Crystal record: Ni3Te2Se4 (C2/m)

The starting structure is a calculated one from the Open Quantum Materials Database.

How was it computed?
Structure relaxed by r2SCAN in our DFT code. Also run on that structure: the hybrid HSE06 (our DFT code). Relaxed separately: PBEsol (our DFT code) and the machine-learned potential SevenNet-l3i5.

Computing times, on virtual CPUs of a shared Intel Xeon server
Method | k-points | One run
r2SCAN (our DFT code) | 9×7×9 | 2.9 min on 4 CPUs
r2SCAN (VASP) | 9×7×9 | not given
PBEsol (our DFT code) | 9×7×9 | 2.2 min on 4 CPUs
r2SCAN+rVV10 (our DFT code) | 9×7×9 | 2.7 min on 2 CPUs
HSE06 (our DFT code) | 9×7×9 | 4.3 min on 16 CPUs
HSE03 (our DFT code) | 9×7×9 | 4 min on 16 CPUs
SevenNet-l3i5 | n/a | under 1 s on 1 CPU
One run is the wall time to compute the 9-atom cell from scratch, at fixed geometry with those k-points, plus any analysis of its bands, orbitals and charges, which differs between methods.

The properties listed below are for a state with no moment on Ni. HSE06 tends to make a metal's bands too wide and its moments too large, so a GGA is often nearer to measurement. The density of states is a broadened average over interpolated bands, and can be 20% or more from the value at the Fermi level itself.

Where are the atoms?
The crystal is monoclinic (C2/m). Its primitive cell in extended XYZ format, in Å:
9
Lattice="0 3.696 0 0.0008 0 4.9929 9.411 -1.848 0.0148" pbc="T T T"
Ni 0 0 0
Ni 6.528 0 2.392
Ni 2.884 1.848 2.616
Se 2.188 0 4.001
Se 7.223 1.848 1.007
Se 8.668 0 3.543
Se 0.744 1.848 1.464
Te 4.011 0 1.273
Te 5.401 1.848 3.735

What does the calculation predict?
Property | Method and value
Formation energy (eV/atom) | r2SCAN gives −0.259, PBEsol gives −0.302, SevenNet-l3i5 gives −0.261
Volume per atom (Å³) | r2SCAN gives 19.30, PBEsol gives 18.58, SevenNet-l3i5 gives 19.51
Bulk modulus (GPa) | PBEsol gives 98, SevenNet-l3i5 gives 88
Density of states at E_F (states/eV per atom) | r2SCAN gives 0.55, HSE06 gives 0.41, PBEsol gives 0.54
Shear modulus (GPa) | PBEsol gives 43, SevenNet-l3i5 gives 20
Debye temperature from elasticity (K) | PBEsol gives 302, SevenNet-l3i5 gives 209

It has no band gap in r2SCAN, and the states at the Fermi level are mainly Ni d and Se p. It has none in HSE06 or HSE03 either.

What is known of its stability?
At 0 K, PBEsol finds no imaginary vibration at the zone centre.